Relaxed structures: CoSn8

In CoSn8, every Co atom was replaced by Fe, Ni, Ru or Ir. Each began in the structure of CoSn8, and the atoms and the lattice relaxed within its symmetry.

CoSn8 (P-62m), relaxed in PBEsol (our DFT code):
{"group": "P-62m", "cell": {"a": 8.013, "c": 3.947}, "sites": [["Co", "1a", 0, 0, 0], ["Sn", "2d", "1/3", "2/3", 0.5], ["Sn", "3f", 0, 0.3516, 0], ["Sn", "3g", 0, 0.7701, 0.5]]}

CoSn8 (P-62m), relaxed in AM05 (VASP):
{"group": "P-62m", "cell": {"a": 8.014, "c": 3.936}, "sites": [["Co", "1a", 0, 0, 0], ["Sn", "2d", "1/3", "2/3", 0.5], ["Sn", "3f", 0, 0.3521, 0], ["Sn", "3g", 0, 0.7702, 0.5]]}

CoSn8 (P-62m), relaxed in SG4 (VASP):
{"group": "P-62m", "cell": {"a": 7.987, "c": 3.92}, "sites": [["Co", "1a", 0, 0, 0], ["Sn", "2d", "1/3", "2/3", 0.5], ["Sn", "3f", 0, 0.3546, 0], ["Sn", "3g", 0, 0.7688, 0.5]]}

CoSn8 (P-62m), relaxed in r2SCAN+rVV10 (our DFT code):
{"group": "P-62m", "cell": {"a": 8.029, "c": 3.989}, "sites": [["Co", "1a", 0, 0, 0], ["Sn", "2d", "1/3", "2/3", 0.5], ["Sn", "3f", 0, 0.3477, 0], ["Sn", "3g", 0, 0.7712, 0.5]]}

CoSn8 (P-62m), relaxed in HSE06 (our DFT code):
{"group": "P-62m", "cell": {"a": 8.076, "c": 3.968}, "sites": [["Co", "1a", 0, 0, 0], ["Sn", "2d", "1/3", "2/3", 0.5], ["Sn", "3f", 0, 0.3479, 0], ["Sn", "3g", 0, 0.7727, 0.5]]}

CoSn8 (P-62m), relaxed in vdW-DF2 (SIESTA):
{"group": "P-62m", "cell": {"a": 8.646, "c": 4.29}, "sites": [["Co", "1a", 0, 0, 0], ["Sn", "2d", "1/3", "2/3", 0.5], ["Sn", "3f", 0, 0.3388, 0], ["Sn", "3g", 0, 0.7739, 0.5]]}

FeSn8 (P-62m), relaxed in PBEsol (our DFT code):
{"group": "P-62m", "cell": {"a": 7.947, "c": 3.998}, "sites": [["Fe", "1a", 0, 0, 0], ["Sn", "2d", "1/3", "2/3", 0.5], ["Sn", "3f", 0, 0.3497, 0], ["Sn", "3g", 0, 0.7693, 0.5]]}

FeSn8 (P-62m), relaxed in AM05 (VASP):
{"group": "P-62m", "cell": {"a": 7.948, "c": 3.984}, "sites": [["Fe", "1a", 0, 0, 0], ["Sn", "2d", "1/3", "2/3", 0.5], ["Sn", "3f", 0, 0.3502, 0], ["Sn", "3g", 0, 0.7695, 0.5]]}

FeSn8 (P-62m), relaxed in SG4 (VASP):
{"group": "P-62m", "cell": {"a": 7.924, "c": 3.97}, "sites": [["Fe", "1a", 0, 0, 0], ["Sn", "2d", "1/3", "2/3", 0.5], ["Sn", "3f", 0, 0.3525, 0], ["Sn", "3g", 0, 0.7683, 0.5]]}

FeSn8 (P-62m), relaxed in r2SCAN+rVV10 (our DFT code):
{"group": "P-62m", "cell": {"a": 7.949, "c": 4.049}, "sites": [["Fe", "1a", 0, 0, 0], ["Sn", "2d", "1/3", "2/3", 0.5], ["Sn", "3f", 0, 0.3461, 0], ["Sn", "3g", 0, 0.7698, 0.5]]}

FeSn8 (P-62m), relaxed in HSE06 (our DFT code):
{"group": "P-62m", "cell": {"a": 7.983, "c": 4.027}, "sites": [["Fe", "1a", 0, 0, 0], ["Sn", "2d", "1/3", "2/3", 0.5], ["Sn", "3f", 0, 0.3457, 0], ["Sn", "3g", 0, 0.7697, 0.5]]}

FeSn8 (P-62m), relaxed in vdW-DF2 (SIESTA):
{"group": "P-62m", "cell": {"a": 8.543, "c": 4.378}, "sites": [["Fe", "1a", 0, 0, 0], ["Sn", "2d", "1/3", "2/3", 0.5], ["Sn", "3f", 0, 0.3346, 0], ["Sn", "3g", 0, 0.7713, 0.5]]}

NiSn8 (P-62m), relaxed in PBEsol (our DFT code):
{"group": "P-62m", "cell": {"a": 8.095, "c": 3.914}, "sites": [["Ni", "1a", 0, 0, 0], ["Sn", "2d", "1/3", "2/3", 0.5], ["Sn", "3f", 0, 0.3558, 0], ["Sn", "3g", 0, 0.7688, 0.5]]}

NiSn8 (P-62m), relaxed in AM05 (VASP):
{"group": "P-62m", "cell": {"a": 8.098, "c": 3.902}, "sites": [["Ni", "1a", 0, 0, 0], ["Sn", "2d", "1/3", "2/3", 0.5], ["Sn", "3f", 0, 0.3563, 0], ["Sn", "3g", 0, 0.7688, 0.5]]}

NiSn8 (P-62m), relaxed in SG4 (VASP):
{"group": "P-62m", "cell": {"a": 8.068, "c": 3.887}, "sites": [["Ni", "1a", 0, 0, 0], ["Sn", "2d", "1/3", "2/3", 0.5], ["Sn", "3f", 0, 0.3588, 0], ["Sn", "3g", 0, 0.7673, 0.5]]}

NiSn8 (P-62m), relaxed in r2SCAN+rVV10 (our DFT code):
{"group": "P-62m", "cell": {"a": 8.074, "c": 3.991}, "sites": [["Ni", "1a", 0, 0, 0], ["Sn", "2d", "1/3", "2/3", 0.5], ["Sn", "3f", 0, 0.3525, 0], ["Sn", "3g", 0, 0.7701, 0.5]]}

NiSn8 (P-62m), relaxed in HSE06 (our DFT code):
{"group": "P-62m", "cell": {"a": 8.168, "c": 3.942}, "sites": [["Ni", "1a", 0, 0, 0], ["Sn", "2d", "1/3", "2/3", 0.5], ["Sn", "3f", 0, 0.3528, 0], ["Sn", "3g", 0, 0.7709, 0.5]]}

NiSn8 (P-62m), relaxed in vdW-DF2 (SIESTA):
{"group": "P-62m", "cell": {"a": 8.722, "c": 4.266}, "sites": [["Ni", "1a", 0, 0, 0], ["Sn", "2d", "1/3", "2/3", 0.5], ["Sn", "3f", 0, 0.345, 0], ["Sn", "3g", 0, 0.7731, 0.5]]}

RuSn8 (P-62m), relaxed in PBEsol (our DFT code):
{"group": "P-62m", "cell": {"a": 7.966, "c": 4.061}, "sites": [["Ru", "1a", 0, 0, 0], ["Sn", "2d", "1/3", "2/3", 0.5], ["Sn", "3f", 0, 0.3544, 0], ["Sn", "3g", 0, 0.763, 0.5]]}

RuSn8 (P-62m), relaxed in AM05 (VASP):
{"group": "P-62m", "cell": {"a": 7.967, "c": 4.047}, "sites": [["Ru", "1a", 0, 0, 0], ["Sn", "2d", "1/3", "2/3", 0.5], ["Sn", "3f", 0, 0.3544, 0], ["Sn", "3g", 0, 0.7635, 0.5]]}

RuSn8 (P-62m), relaxed in SG4 (VASP):
{"group": "P-62m", "cell": {"a": 7.947, "c": 4.031}, "sites": [["Ru", "1a", 0, 0, 0], ["Sn", "2d", "1/3", "2/3", 0.5], ["Sn", "3f", 0, 0.3568, 0], ["Sn", "3g", 0, 0.7619, 0.5]]}

RuSn8 (P-62m), relaxed in r2SCAN+rVV10 (our DFT code):
{"group": "P-62m", "cell": {"a": 7.904, "c": 4.173}, "sites": [["Ru", "1a", 0, 0, 0], ["Sn", "2d", "1/3", "2/3", 0.5], ["Sn", "3f", 0, 0.3536, 0], ["Sn", "3g", 0, 0.7641, 0.5]]}

RuSn8 (P-62m), relaxed in HSE06 (our DFT code):
{"group": "P-62m", "cell": {"a": 8.005, "c": 4.097}, "sites": [["Ru", "1a", 0, 0, 0], ["Sn", "2d", "1/3", "2/3", 0.5], ["Sn", "3f", 0, 0.3508, 0], ["Sn", "3g", 0, 0.7647, 0.5]]}

RuSn8 (P-62m), relaxed in vdW-DF2 (SIESTA):
{"group": "P-62m", "cell": {"a": 8.543, "c": 4.452}, "sites": [["Ru", "1a", 0, 0, 0], ["Sn", "2d", "1/3", "2/3", 0.5], ["Sn", "3f", 0, 0.3401, 0], ["Sn", "3g", 0, 0.767, 0.5]]}

IrSn8 (P-62m), relaxed in PBEsol (our DFT code):
{"group": "P-62m", "cell": {"a": 8.028, "c": 4.041}, "sites": [["Ir", "1a", 0, 0, 0], ["Sn", "2d", "1/3", "2/3", 0.5], ["Sn", "3f", 0, 0.3586, 0], ["Sn", "3g", 0, 0.762, 0.5]]}

IrSn8 (P-62m), relaxed in AM05 (VASP):
{"group": "P-62m", "cell": {"a": 8.033, "c": 4.025}, "sites": [["Ir", "1a", 0, 0, 0], ["Sn", "2d", "1/3", "2/3", 0.5], ["Sn", "3f", 0, 0.3585, 0], ["Sn", "3g", 0, 0.7624, 0.5]]}

IrSn8 (P-62m), relaxed in SG4 (VASP):
{"group": "P-62m", "cell": {"a": 8.002, "c": 4.016}, "sites": [["Ir", "1a", 0, 0, 0], ["Sn", "2d", "1/3", "2/3", 0.5], ["Sn", "3f", 0, 0.3609, 0], ["Sn", "3g", 0, 0.7609, 0.5]]}

IrSn8 (P-62m), relaxed in r2SCAN+rVV10 (our DFT code):
{"group": "P-62m", "cell": {"a": 7.996, "c": 4.115}, "sites": [["Ir", "1a", 0, 0, 0], ["Sn", "2d", "1/3", "2/3", 0.5], ["Sn", "3f", 0, 0.3574, 0], ["Sn", "3g", 0, 0.7631, 0.5]]}

IrSn8 (P-62m), relaxed in HSE06 (our DFT code):
{"group": "P-62m", "cell": {"a": 8.094, "c": 4.063}, "sites": [["Ir", "1a", 0, 0, 0], ["Sn", "2d", "1/3", "2/3", 0.5], ["Sn", "3f", 0, 0.3547, 0], ["Sn", "3g", 0, 0.7642, 0.5]]}

IrSn8 (P-62m), relaxed in vdW-DF2 (SIESTA):
{"group": "P-62m", "cell": {"a": 8.656, "c": 4.356}, "sites": [["Ir", "1a", 0, 0, 0], ["Sn", "2d", "1/3", "2/3", 0.5], ["Sn", "3f", 0, 0.347, 0], ["Sn", "3g", 0, 0.7674, 0.5]]}
